Computed properties of ZnCd5W2N8 (P1)

This crystal was modelled from Zn3WN4 (Pmn21) by replacing 83.3% of the Zn by Cd in an ordered pattern.

Method
We optimised the atoms and lattice with plane-wave r2SCAN in VASP. We then ran the hybrid HSE06@PBE (GPAW) on the result.

Computing times, on virtual CPUs of a shared server
Method | k-points | One run
r2SCAN (VASP) | 4×5×5 | not given
r2SCAN (GPAW) | 4×5×5 | 19 min on 8 CPUs
HSE06@PBE (GPAW) | 3×3×3 | 7 min on 8 CPUs
One run is the wall time to compute the 16-atom cell from scratch, at fixed geometry with those k-points, plus any analysis of its bands, orbitals and charges, which differs between methods.

The HSE06@PBE k-mesh misses a band edge, which was reached by a step of 0.10 eV along the r2SCAN bands. Spin-orbit coupling is left out of the properties listed below, though the crystal holds W.

Properties
Band gap (eV): r2SCAN gives 1.63, HSE06@PBE gives 2.30
Formation energy (eV/atom): r2SCAN gives −0.177
Volume per atom (Å³): r2SCAN gives 14.86
Harmonic-mean electron mass (m_e): r2SCAN gives 0.747

In r2SCAN the gap is indirect; the valence edge is mainly N p; the conduction edge is mainly N s and Cd s.

Stability
At 0 K, the machine-learned potential PET-OMat-S finds no imaginary vibration in a supercell of 64 atoms. Its r2SCAN energy of mixing from Zn3WN4 and Cd3WN4 in the Pmn21 structure is +5 meV/atom.

Structure
The crystal is triclinic (P1). Its primitive cell in POSCAR format:
ZnCd5W2N8
1.0
6.9747 0.0048 0.0152
0.0041 5.9871 0.009
0.0124 0.0085 5.6923
N Zn Cd W
8 1 5 2
Direct
0.7759 0.8149 0.1245
0.7244 0.1916 0.6272
0.217 0.8173 0.0849
0.2838 0.1549 0.6309
0.0026 0.3812 0.1258
0.4787 0.6269 0.6283
0.0213 0.6926 0.5563
0.4975 0.3246 0.0573
0.2513 0.827 0.7275
0.2476 0.1602 0.2368
0.7467 0.8249 0.7269
0.7521 0.172 0.2333
0.0101 0.3418 0.7284
0.4908 0.6662 0.2306
0.0039 0.6773 0.2273
0.4962 0.3267 0.7324